Relaxed structures: MoS2

One point defect at a time was put into MoS2: Mo vacancy; Mo interstitial; Li interstitial. The perfect cell has 24 atoms. Its lattice was held, and the atoms relaxed.

A neutral Mo interstitial in MoS2 (P63/mmc), 24-atom cell, spin-polarized, relaxed in rev-vdW-DF2 (VASP):
{"group": "P-3m1", "cell": {"a": 6.336, "c": 12.336}, "sites": [["Mo", "1a", 0, 0, 0], ["Mo", "2c", 0, 0, 0.2489], ["Mo", "6i", 0.0059, 0.503, 0.2509], ["S", "2d", "1/3", "2/3", 0.1222], ["S", "2d", "1/3", "2/3", 0.3803], ["S", "6i", 0.1655, 0.3309, 0.6233], ["S", "6i", 0.1702, 0.3404, 0.879]]}

A neutral Li interstitial in MoS2 (P63/mmc), 24-atom cell, relaxed in rev-vdW-DF2 (VASP):
{"group": "P-3m1", "cell": {"a": 6.336, "c": 12.336}, "sites": [["Li", "1b", 0, 0, 0.5], ["Mo", "2d", "1/3", "2/3", 0.7569], ["Mo", "6i", 0.1676, 0.3351, 0.2432], ["S", "2d", "1/3", "2/3", 0.1153], ["S", "2d", "1/3", "2/3", 0.372], ["S", "6i", 0.1667, 0.3334, 0.8843], ["S", "6i", 0.1678, 0.3356, 0.6295]]}
